Relaxed structures: CuBC4N4

In CuBC4N4, one N atom in 16 was replaced by F or Cl. All runs used one cell of 40 atoms, in which the atoms and the lattice relaxed.

F substituting for N in CuBC4N4 (P-43m), 1 in 16, relaxed in PBEsol:
40
Lattice="-5.2754 -5.2797 -5.2866 5.3304 -5.4441 5.3961 -5.39 -5.3892 5.5106" pbc="T T T"
C -3.498 -7.06 -1.684
C -1.705 -3.596 -1.686
C -7.063 -8.828 -1.635
N -4.2 -6.413 -1.026
N -1.11 -4.307 -0.989
Cu -5.346 -5.381 0.102
Cu -0.043 -5.438 0.116
F -3.459 -8.886 0.73
N -1.122 -11.764 1.246
N -6.369 -6.515 1.249
N 1.075 -4.32 1.194
N -9.56 -9.608 1.305
N -1.128 -6.522 1.259
C 1.764 -3.629 1.822
C -1.775 -12.413 1.952
C -3.686 -9.081 2.009
C -8.878 -8.947 1.97
C -7.019 -7.166 1.956
C -1.759 -7.152 2.005
B -7.973 -13.369 2.924
B -2.66 -13.342 2.877
B -2.672 -8.063 2.891
B -7.949 -8.049 2.882
C 1.841 -7.177 3.65
C -7.05 -14.284 3.823
C -3.596 -12.489 3.819
C -1.809 -9.027 3.773
C -3.631 -7.2 3.778
N 1.117 -6.534 4.29
N -1.144 -4.272 4.29
N -1.166 -9.754 4.413
N -4.355 -6.558 4.421
N -4.305 -11.894 4.518
Cu -0.31 -5.7 5.132
Cu 5.291 -5.462 5.388
N -1.178 -6.568 6.516
N 1.061 -9.676 6.585
C 1.72 -8.993 7.251
C -1.811 -7.201 7.252
N -1.126 -9.707 9.766

Cl substituting for N in CuBC4N4 (P-43m), 1 in 16, spin-polarized, relaxed in PBEsol:
40
Lattice="-5.2937 -5.4629 -5.4618 5.3413 -5.4135 5.3672 -5.3417 -5.3682 5.4128" pbc="T T T"
N -6.361 -6.54 -4.324
B -2.685 -8.205 -2.716
C -1.724 -9.089 -1.823
C -3.578 -7.269 -1.804
N -1.022 -9.741 -1.169
N -4.213 -6.559 -1.141
Cu -5.286 -5.41 -0.051
Cu 0.07 -10.812 -0.029
Cl -3.668 -9.972 0.817
N 1.159 -9.705 1.077
N -1.08 -6.555 1.067
N -6.37 -6.494 1.097
N 1.109 -4.377 1.131
C -1.721 -12.608 1.696
C -8.831 -9.003 1.78
C -7.021 -7.164 1.785
C -1.742 -7.151 1.813
C 1.719 -3.685 1.835
C -3.771 -8.806 1.983
B -2.681 -13.501 2.58
B -7.922 -8.09 2.694
B -2.666 -7.998 2.786
C -3.576 -12.589 3.515
C 1.784 -7.257 3.528
C -7.021 -9.001 3.619
C -1.741 -8.969 3.636
C -1.852 -3.592 3.566
C -3.472 -7.037 3.746
N 1.011 -6.646 4.139
N -4.211 -11.926 4.225
N -1.079 -9.715 4.232
N -1.219 -4.341 4.185
N -6.372 -9.691 4.288
N -4.149 -6.371 4.411
Cu -0.349 -5.742 5.043
Cu -5.287 -10.838 5.373
N 1.111 -9.653 6.408
N -1.221 -6.601 6.443
C 1.722 -8.949 7.099
C -1.855 -7.219 7.191
